Relaxed structures: YScTa2O8

In YScTa2O8, one Ta atom in 4 (site 1 of 2) was replaced by Nb, Mo or W. All runs used one cell of 24 atoms, in which the atoms and the lattice relaxed.

Nb substituting for Ta (site 1 of 2) in YScTa2O8 (P2), 1 in 4, relaxed in PBEsol (VASP):
24
Lattice="0 -4.6527 5.1584 0 5.2798 5.1678 -5.6323 4.9662 0.0047" pbc="T T T"
O -3.457 3.719 0.832
O -2.253 1.402 1.861
Ta -1.023 0.155 2.578
Sc -3.906 2.64 2.584
O -2.253 3.878 3.307
O -5.091 4.041 3.65
O -0.519 1.261 4.112
O -3.457 1.561 4.336
O -3.449 6.531 4.339
Y -1.65 -2.177 5.161
Nb -4.577 0.314 5.163
Y -1.65 2.804 5.165
Ta -4.597 5.28 5.168
O -3.449 4.029 5.997
O -0.519 -0.634 6.214
O -0.517 4.327 6.226
O -5.097 1.552 6.675
O -5.091 6.519 6.685
O -2.25 1.713 7.014
Ta -1.023 0.472 7.748
Sc -3.896 2.953 7.747
O -2.25 4.193 8.48
O -5.097 4.355 8.819
O -0.517 1.58 9.268

Mo substituting for Ta (site 1 of 2) in YScTa2O8 (P2), 1 in 4, spin-polarized, relaxed in PBEsol (VASP):
24
Lattice="0 -4.6175 5.0729 0 5.3794 5.207 -5.5183 4.9985 0.0671" pbc="T T T"
O -3.34 3.747 0.831
O -2.275 1.434 1.866
Ta -1.039 0.184 2.565
Sc -3.9 2.69 2.603
O -2.275 3.945 3.341
O -5.046 4.088 3.765
O -0.458 1.35 4.021
O -3.34 1.633 4.376
O -3.312 6.613 4.385
Y -1.523 -2.135 5.111
Mo -4.465 0.381 5.14
Y -1.523 2.897 5.169
Ta -4.473 5.379 5.207
O -3.312 4.146 6.029
O -0.458 -0.588 6.259
O -0.442 4.415 6.326
O -5.061 1.681 6.543
O -5.046 6.671 6.649
O -2.258 1.816 6.988
Ta -1.039 0.578 7.715
Sc -3.87 3.071 7.743
O -2.258 4.325 8.499
O -5.061 4.46 8.944
O -0.442 1.726 9.161

W substituting for Ta (site 1 of 2) in YScTa2O8 (P2), 1 in 4, spin-polarized, relaxed in PBEsol (VASP):
24
Lattice="0 -4.6291 5.1019 0 5.3412 5.1901 -5.5887 4.9852 0.0441" pbc="T T T"
O -3.4 3.728 0.805
O -2.267 1.427 1.872
Ta -1.034 0.174 2.578
Sc -3.898 2.671 2.595
O -2.267 3.914 3.318
O -5.079 4.076 3.703
O -0.493 1.315 4.067
O -3.4 1.614 4.385
O -3.39 6.581 4.371
Y -1.596 -2.149 5.13
W -4.562 0.356 5.146
Y -1.596 2.861 5.162
Ta -4.548 5.341 5.19
O -3.39 4.102 6.01
O -0.493 -0.603 6.225
O -0.484 4.404 6.259
O -5.085 1.634 6.6
O -5.079 6.607 6.677
O -2.253 1.787 7.007
Ta -1.034 0.538 7.714
Sc -3.894 3.027 7.741
O -2.253 4.266 8.475
O -5.085 4.419 8.882
O -0.484 1.649 9.223
